AuFeSe2 (R3m)

The starting structure is that of ZnSe (F-43m), with Zn replaced by equal parts of Au and Fe in one ordered arrangement.

PBE: plane-wave DFT (GPAW), gave the structure
SevenNet-0: machine-learned potential, relaxed for itself

Computing times, on virtual CPUs of a shared server
Method | k-points | One run
PBE (GPAW) | 11×11×11 | 3.3 min on 8 CPUs
SevenNet-0 | n/a | under 1 s on 1 CPU
One run is the wall time to compute the 4-atom cell from scratch, at fixed geometry with those k-points, plus any analysis of its bands, orbitals and charges, which differs between methods.

The density of states is a broadened average over interpolated bands, and can be 20% or more from the value at the Fermi level itself. The Fermi velocity is from interpolated bands, which at times puts it 10 to 20% too low. The spins were started parallel, and another order may lie lower.

The crystal is trigonal (R3m). Its primitive cell in POSCAR format:
AuFeSe2
1.0
-4.1147 0 0
2.0573 -3.5634 0
2.0573 1.1878 6.6118
Fe Se Au
1 2 1
Direct
0.9987 0.4994 0.4981
0.2344 0.6172 0.8516
0.2643 0.1321 0.3964
0.0026 0.0013 0.0039

Property | Method and value
Formation energy (eV/atom) | PBE gives 0.016, SevenNet-0 gives −0.072
Spin moment per atom (μB) | PBE gives 0.95
Volume per atom (Å³) | PBE gives 24.24, SevenNet-0 gives 23.51
Bulk modulus (GPa) | SevenNet-0 gives 36
Density of states at E_F (states/eV per atom) | PBE gives 1.06
Mean Fermi velocity (10⁵ m/s) | PBE gives 2.2

It has no band gap in PBE, and the states at the Fermi level are mainly Fe d.

At 0 K, SevenNet-0 finds no imaginary vibration in a supercell of 16 atoms.